Trigonal Mg2Sn3S3Se2 from first principles

Mg2Sn3S3Se2 was derived from Mg2Pb3S3Se2 (R-3m; itself made from PbS by substitution) by replacing Pb by Sn.

How was it computed?
We optimised the atoms and lattice with plane-wave HSE06 in our DFT code, keeping the symmetry. For comparison we relaxed it with r2SCAN (our DFT code) and the machine-learned potential PET-MAD-S 1.6.

Computing times, on virtual CPUs of a shared AMD EPYC server
Method | k-points | One run
HSE06 (our DFT code) | 7×7×7 | 55 s on 12 CPUs
HSE06 (VASP) | 4×4×4 | not given
r2SCAN (our DFT code) | 7×7×7 | 73 s on 1 CPU
rSCAN (VASP) | 7×7×7 | not given
M08-HX (VASP) | 4×4×4 | not given
PET-MAD-S 1.6 | n/a | under 1 s on 1 CPU
One run is the wall time to compute the 10-atom cell from scratch, at fixed geometry with those k-points, plus any analysis of its bands, orbitals and charges, which differs between methods. Semilocal runs correct the energies, forces and stresses of HSE06 (VASP) for a coarse k-mesh, and a single run's time leaves them out.

The formation energy's elemental references include the S8 molecule.

What does the calculation predict?
Property | HSE06 | r2SCAN | PET-MAD-S 1.6
Band gap (eV) | 0.45 | 0.27 | n/a
Formation energy (eV/atom) | −0.756 | −0.813 | −0.838
Volume per atom (Å³) | 23.06 | 23.13 | 23.05
Bulk modulus (GPa) | n/a | n/a | 60
Shear modulus (GPa) | n/a | n/a | 32

In HSE06 the gap is indirect; the valence edge is mainly S p, Sn s and Se p. M08-HX typically makes a semiconductor's gap 2.1 eV too wide. The hybrid M08-HX in the program VASP disagrees on the band gap, giving 2.11 eV. Local-orbital BLYP in the program SIESTA disagrees on the volume per atom, giving 25.34 Å³.

What is known of its stability?
At 0 K, PBEsol in our DFT code finds no imaginary vibration at the zone centre, though r2SCAN finds it unstable, with imaginary vibration at the zone centre (down to 46i cm⁻¹).

Where are the atoms?
data_Mg2Sn3S3Se2
_symmetry_space_group_name_H-M 'R-3m'
_symmetry_Int_Tables_number 166
_cell_length_a 4.01
_cell_length_b 4.01
_cell_length_c 49.676
_cell_angle_alpha 90
_cell_angle_beta 90
_cell_angle_gamma 120
loop_
_atom_site_label
_atom_site_fract_x
_atom_site_fract_y
_atom_site_fract_z
Mg1 0 0 0.3969
S1 0 0 0.5
S2 0 0 0.2976
Se1 0 0 0.094
Sn1 0 0 0.2012
Sn2 0 0 0